Crystal record: NbMo5 (P4/mmm)

NbMo5 was derived from TaMo5 (P4/mmm) by replacing Ta by Nb.

The geometry is from r2SCAN (our DFT code, 500 eV cutoff) under symmetry constraints. Values from PBEsol (our DFT code) follow a separate relaxation.

Computing times, on virtual CPUs of a shared AMD EPYC server
Method | k-points | One run
r2SCAN (our DFT code) | 12×12×4 | 29 s on 1 CPU
PBEsol (our DFT code) | 12×12×4 | 22 s on 1 CPU
MS-PBEl (VASP) | 12×12×4 | not given
rSCAN (GPAW) | 12×12×4 | not given
HSE06 (our DFT code) | 10×10×3 | 44 s on 4 CPUs
One run is the wall time to compute the 6-atom cell from scratch, at fixed geometry with those k-points, plus any analysis of its bands, orbitals and charges, which differs between methods.

The plasma energy is the unscreened one, from the bands' slopes on the Fermi surface, which was sampled on a fine grid of its own, and not on the k-mesh. It is not the plasmon's energy, which is shifted by transitions between bands. Among metals that have been measured, Drude fits to optical data mostly come within 10% of such values for simple and noble metals. They are up to about 40% lower for transition metals and their compounds, and lower still for strongly correlated ones. The mean over directions is a root mean square. The resistivity is only the part that phonons cause in a perfect, ordered crystal, by the Boltzmann equation with harmonic phonons and no thermal expansion. In tests, half of 74 compounds measured 1.1 to 2 times r2SCAN's value, or 1.2 to 2.1 times PBEsol's, in part from their defects. A quarter measured more, carbides often several times as much, and a few about a third less than was computed. The mean over directions is the inverse of the mean conductivity, and is near a polycrystal's value.

Tetragonal, P4/mmm (No. 123), with a = 3.172 Å, c = 9.538 Å
Mo 1d (1/2, 1/2, 1/2), 2g (0, 0, 0.335), 2h (1/2, 1/2, 0.172)
Nb 1a (0, 0, 0)

Property | Method and value
Formation energy (eV/atom) | r2SCAN gives −0.061, PBEsol gives −0.059
Volume per atom (Å³) | r2SCAN gives 15.99, PBEsol gives 15.65
Resistivity from phonons at 300 K (mean over directions), in μΩ cm | r2SCAN gives 5.45, PBEsol gives 5.23
Drude plasma energy (mean over directions), in eV | r2SCAN gives 7.62, PBEsol gives 7.80

It has no band gap in r2SCAN, and the states at the Fermi level are mainly Mo d. It has none in HSE06 either.

At 0 K, r2SCAN finds no imaginary vibration in a supercell of 192 atoms.